Crystal record: Te3O5Se4 (Amm2)

This crystal was modelled from W3O5S4 (Amm2; itself made from WO3 by substitution) by replacing S by Se, then replacing W by Te.

rev-vdW-DF2: plane-wave DFT (VASP), gave the structure

Computing times, on virtual CPUs of a shared server
Method | k-points | One run
rev-vdW-DF2 (VASP) | 8×4×4 | 3.1 min on 8 CPUs
r2SCAN (VASP) | 8×4×4 | 8.5 min on 2 CPUs
HSE06 (VASP) | 4×2×2 | 7.1 min on 6 CPUs
One run is the wall time to compute the 12-atom cell from scratch, at fixed geometry with those k-points, plus any analysis of its bands, orbitals and charges, which differs between methods.

A machine-learned potential finds that this structure, once disturbed, distorts and gains at least 128 meV per atom.

The crystal is orthorhombic (Amm2). Its primitive cell in POSCAR format:
Te3O5Se4
1.0
3.8301 0 0
0 3.9081 9.3235
0 -3.9081 9.3235
O Se Te
5 4 3
Direct
0 0.3084 0.3084
0 0.7598 0.7598
0 0.7858 0.3976
0.5 0.4967 0.4967
0 0.3976 0.7858
0 0.7804 0.0646
0.5 0.9286 0.4099
0.5 0.4099 0.9286
0 0.0646 0.7804
0 0.5134 0.0238
0 0.0238 0.5134
0 0.5311 0.5311

Property | rev-vdW-DF2
Formation energy (eV/atom) | −0.285
Volume per atom (Å³) | 23.26

It has no band gap in rev-vdW-DF2.